Relaxed structures: Co3GaAl3

One point defect at a time was put into Co3GaAl3: Co vacancy; Ga-on-Co antisite; Al-on-Ga antisite. The perfect cell has 28 atoms. Its lattice was held, and the atoms relaxed.

A neutral Co vacancy in Co3GaAl3 (R-3m), 28-atom cell, spin-polarized, relaxed in PBEsol:
{"group": "C2/m", "cell": {"a": 13.761, "b": 7.945, "c": 7.962, "beta": 125.18}, "sites": [["Al", "4i", 0.1195, 0.5, 0.3749], ["Al", "4i", 0.1273, 0, 0.8746], ["Al", "8j", 0.1203, 0.2464, 0.1203], ["Al", "8j", 0.1271, 0.2475, 0.6271], ["Co", "2c", 0, 0, 0.5], ["Co", "4e", 0.25, 0.25, 0], ["Co", "4f", 0.25, 0.25, 0.5], ["Co", "4i", 0.2496, 0, 0.2501], ["Co", "8j", 0.0001, 0.2462, 0.7467], ["Ga", "4i", 0.1201, 0.5, 0.8671], ["Ga", "4i", 0.1268, 0, 0.3798]]}

A neutral Co vacancy in Co3GaAl3 (R-3m), 28-atom cell, spin-polarized, relaxed in r2SCAN (doubtful):
{"group": "C2/m", "cell": {"a": 13.794, "b": 7.964, "c": 7.977, "beta": 125.2}, "sites": [["Al", "4i", 0.1196, 0.5, 0.3766], ["Al", "4i", 0.1276, 0, 0.8748], ["Al", "8j", 0.1206, 0.2449, 0.1206], ["Al", "8j", 0.1272, 0.2476, 0.6274], ["Co", "2c", 0, 0, 0.5], ["Co", "4e", 0.25, 0.25, 0], ["Co", "4f", 0.25, 0.25, 0.5], ["Co", "4i", 0.2496, 0, 0.2501], ["Co", "8j", 0, 0.2461, 0.7467], ["Ga", "4i", 0.1203, 0.5, 0.866], ["Ga", "4i", 0.1272, 0, 0.3804]]}

A neutral Ga-on-Co antisite in Co3GaAl3 (R-3m), 28-atom cell, spin-polarized, relaxed in PBEsol:
{"group": "C2/m", "cell": {"a": 13.761, "b": 7.945, "c": 7.962, "beta": 125.18}, "sites": [["Al", "4i", 0.1258, 0, 0.8723], ["Al", "4i", 0.1265, 0.5, 0.3877], ["Al", "8j", 0.1257, 0.2362, 0.1264], ["Al", "8j", 0.126, 0.246, 0.6257], ["Co", "2c", 0, 0, 0.5], ["Co", "4e", 0.25, 0.25, 0], ["Co", "4f", 0.25, 0.25, 0.5], ["Co", "4i", 0.2499, 0, 0.2515], ["Co", "8j", 0.0003, 0.25, 0.7501], ["Ga", "2b", 0, 0.5, 0], ["Ga", "4i", 0.1255, 0, 0.38], ["Ga", "4i", 0.1261, 0.5, 0.8626]]}

A neutral Ga-on-Co antisite in Co3GaAl3 (R-3m), 28-atom cell, spin-polarized, relaxed in r2SCAN (doubtful):
{"group": "C2/m", "cell": {"a": 13.794, "b": 7.964, "c": 7.977, "beta": 125.2}, "sites": [["Al", "4i", 0.1254, 0, 0.8717], ["Al", "4i", 0.1279, 0.5, 0.3899], ["Al", "8j", 0.1258, 0.2458, 0.6256], ["Al", "8j", 0.1269, 0.2353, 0.1275], ["Co", "2c", 0, 0, 0.5], ["Co", "4e", 0.25, 0.25, 0], ["Co", "4f", 0.25, 0.25, 0.5], ["Co", "4i", 0.25, 0.5, 0.7487], ["Co", "8j", 0.0001, 0.2532, 0.753], ["Ga", "2b", 0, 0.5, 0], ["Ga", "4i", 0.1253, 0, 0.3799], ["Ga", "4i", 0.1277, 0.5, 0.8641]]}

A neutral Al-on-Ga antisite in Co3GaAl3 (R-3m), 28-atom cell, spin-polarized, relaxed in PBEsol:
{"group": "R-3m", "cell": {"a": 7.945, "c": 19.525}, "sites": [["Al", "3a", 0, 0, 0], ["Al", "9d", 0, 0.5, 0.5], ["Al", "9e", 0, 0.5, 0], ["Al", "18h", 0.0023, 0.5012, 0.75], ["Co", "18h", 0.0006, 0.5003, 0.1249], ["Co", "18h", 0.0011, 0.5006, 0.3748], ["Ga", "3b", 0, 0, 0.5], ["Ga", "6c", 0, 0, 0.2492]]}

A neutral Al-on-Ga antisite in Co3GaAl3 (R-3m), 28-atom cell, spin-polarized, relaxed in r2SCAN (doubtful):
{"group": "R-3m", "cell": {"a": 7.964, "c": 19.556}, "sites": [["Al", "3a", 0, 0, 0], ["Al", "9d", 0, 0.5, 0.5], ["Al", "9e", 0, 0.5, 0], ["Al", "18h", 0.0031, 0.5016, 0.75], ["Co", "18h", 0.0007, 0.5003, 0.1249], ["Co", "18h", 0.0011, 0.5006, 0.3748], ["Ga", "3b", 0, 0, 0.5], ["Ga", "6c", 0, 0, 0.2491]]}
